Trigonal Ti3V2CN4 from first principles

The starting structure is that of TiN (Fm-3m), with 2/5 of the Ti replaced by V and 1/5 of the N replaced by C in one ordered arrangement.

Method
Structure relaxed by PBEsol in the program Quantum ESPRESSO. Relaxed separately: the machine-learned potential PET-MAD-S 1.6.

Computing times, on virtual CPUs of a shared server
Method | k-points | One run
PBEsol (Quantum ESPRESSO) | 11×11×11 | 7.9 min on 8 CPUs
PET-MAD-S 1.6 | n/a | under 1 s on 1 CPU
One run is the wall time to compute the 10-atom cell from scratch, at fixed geometry with those k-points, plus any analysis of its bands, orbitals and charges, which differs between methods.

The density of states is a broadened average over interpolated bands, and can be 20% or more from the value at the Fermi level itself. The formation energy's elemental references include diamond-cubic C. The k-mesh alone can make changes of about 3% in the density of states, so its trend here is hardly resolved.

Structure
The crystal is trigonal (R3m). Its primitive cell in POSCAR format:
Ti3V2CN4
1.0
0 2.5501 -1.4723
0 0 -2.9446
-12.0179 -0.85 1.4723
C N Ti V
1 4 3 2
Direct
0.5009 0.5009 0.5028
0.3003 0.3003 0.9008
0.8997 0.8997 0.699
0.0988 0.0988 0.2963
0.7009 0.7009 0.1027
0.0013 0.0013 0.0038
0.5993 0.5993 0.7978
0.8002 0.8002 0.4006
0.1994 0.1994 0.5983
0.3994 0.3994 0.1981

Stability
At 0 K, PET-MAD-S 1.6 finds it unstable, with imaginary vibration in a supercell of 40 atoms (down to 208i cm⁻¹).

Properties
Property | Method and value
Formation energy (eV/atom) | PBEsol gives −1.497, PET-MAD-S 1.6 gives −1.535
Volume per atom (Å³) | PBEsol gives 9.02, PET-MAD-S 1.6 gives 9.26
Bulk modulus (GPa) | PET-MAD-S 1.6 gives 268
Density of states at E_F (states/eV per atom) | PBEsol gives 0.48

It has no band gap in PBEsol, and the states at the Fermi level are mainly V d and Ti d.